Relaxed structures: Si2GeSn

In Si2GeSn, one Ge atom in 8 (next to 1 Si and 3 Sn) was replaced by C or As. All runs used one cell of 32 atoms, in which the atoms and the lattice relaxed.

Si2GeSn (P3m1), relaxed in LDA (GPAW):
{"group": "P3m1", "cell": {"a": 4.032, "c": 13.319}, "sites": [["Ge", "1a", 0, 0, 0.0774], ["Ge", "1c", "2/3", "1/3", 0.35], ["Si", "1a", 0, 0, 0.4055], ["Si", "1a", 0, 0, 0.8992], ["Si", "1b", "1/3", "2/3", 0.6701], ["Si", "1b", "1/3", "2/3", 0.8468], ["Sn", "1a", 0, 0, 0.598], ["Sn", "1c", "2/3", "1/3", 0.1531]]}

C substituting for Ge (next to 1 Si and 3 Sn) in Si2GeSn (P3m1), 1 in 8, relaxed in LDA (GPAW):
{"group": "P3m1", "cell": {"a": 7.977, "c": 13.127}, "sites": [["C", "1a", 0, 0, 0.9241], ["Ge", "1b", "1/3", "2/3", 0.6524], ["Ge", "3d", 0.3271, 0.1635, 0.6561], ["Ge", "3d", 0.5016, 0.0032, 0.922], ["Si", "1a", 0, 0, 0.071], ["Si", "1a", 0, 0, 0.5928], ["Si", "1c", "2/3", "1/3", 0.1531], ["Si", "1c", "2/3", "1/3", 0.3308], ["Si", "3d", 0.001, 0.5005, 0.1007], ["Si", "3d", 0.1632, 0.3264, 0.1456], ["Si", "3d", 0.1654, 0.3308, 0.3253], ["Si", "3d", 0.5002, 0.0005, 0.5988], ["Sn", "1a", 0, 0, 0.4008], ["Sn", "1b", "1/3", "2/3", 0.8494], ["Sn", "3d", 0.0015, 0.5008, 0.4025], ["Sn", "3d", 0.2979, 0.1489, 0.8575]]}

As substituting for Ge (next to 1 Si and 3 Sn) in Si2GeSn (P3m1), 1 in 8, relaxed in LDA (GPAW):
{"group": "P3m1", "cell": {"a": 8.078, "c": 13.288}, "sites": [["As", "1a", 0, 0, 0.9218], ["Ge", "1b", "1/3", "2/3", 0.6475], ["Ge", "3d", 0.0055, 0.5027, 0.9255], ["Ge", "3d", 0.3331, 0.1666, 0.6485], ["Si", "1a", 0, 0, 0.1032], ["Si", "1a", 0, 0, 0.5949], ["Si", "1c", "2/3", "1/3", 0.1531], ["Si", "1c", "2/3", "1/3", 0.3299], ["Si", "3d", 0, 0.5, 0.5941], ["Si", "3d", 0.1662, 0.3323, 0.3297], ["Si", "3d", 0.1669, 0.3338, 0.1527], ["Si", "3d", 0.5001, 0.0002, 0.1038], ["Sn", "1a", 0, 0, 0.4019], ["Sn", "1b", "1/3", "2/3", 0.8442], ["Sn", "3d", 0.0001, 0.5, 0.4008], ["Sn", "3d", 0.3436, 0.1718, 0.8461]]}
